Crystal record: Pd2MnPt3Ni2 (Cmmm)

This crystal was built from Fe2CoPt3Ni2 (Cmmm; itself made from FePt2Ni by substitution) by replacing Co by Mn, then replacing Fe by Pd.

We optimised the atoms and lattice with plane-wave PBEsol in VASP, keeping the symmetry. We then ran r2SCAN (VASP) on the result. For comparison we relaxed it with the machine-learned potential PET-OMat-S.

Computing times, on virtual CPUs of a shared Intel Xeon server
Method | k-points | One run
PBEsol (VASP) | 7×7×9 | 3 min on 4 CPUs
r2SCAN (VASP) | 7×7×9 | 3.8 min on 12 CPUs
PET-OMat-S | n/a | under 1 s on 1 CPU
One run is the wall time to compute the 8-atom cell from scratch, at fixed geometry with those k-points, plus any analysis of its bands, orbitals and charges, which differs between methods.

The formation energy's elemental references include antiferromagnetic fcc Mn. The density of states is a broadened average over interpolated bands, and can be 20% or more from the value at the Fermi level itself. Bulk Pd2MnPt3Ni2 was computed with parallel spins. At its relaxed geometry under PBEsol, one antiparallel start ends within 15 meV per magnetic atom, so the true order is left open.

Property | PBEsol | PET-OMat-S | r2SCAN
Formation energy (eV/atom) | −0.104 | −0.140 | n/a
Spin moment per atom (μB) | 0.65 | n/a | 0.80
Volume per atom (Å³) | 13.56 | 14.18 | n/a
Bulk modulus (GPa) | n/a | 160 | n/a
Density of states at E_F (states/eV per atom) | 1.38 | n/a | 1.12

It has no band gap in PBEsol, and the states at the Fermi level are mainly Pt d and Ni d.

At 0 K, PET-OMat-S finds no imaginary vibration in a supercell of 64 atoms.

The crystal is orthorhombic (Cmmm). Its primitive cell in JSON:
{"lattice_angstrom": [[3.8086, -3.8064, 0.0], [3.8086, 3.8064, 0.0], [0.0, 0.0, 3.741]], "species": ["Pd", "Pd", "Mn", "Ni", "Ni", "Pt", "Pt", "Pt"], "fractional": [[0.7528, 0.7528, 0.0], [0.2472, 0.2472, 0.0], [0.0, 0.0, 0.5], [0.0, 0.5, 0.5], [0.5, 0.0, 0.5], [0.5, 0.5, 0.5], [0.7537, 0.2463, 0.0], [0.2463, 0.7537, 0.0]]}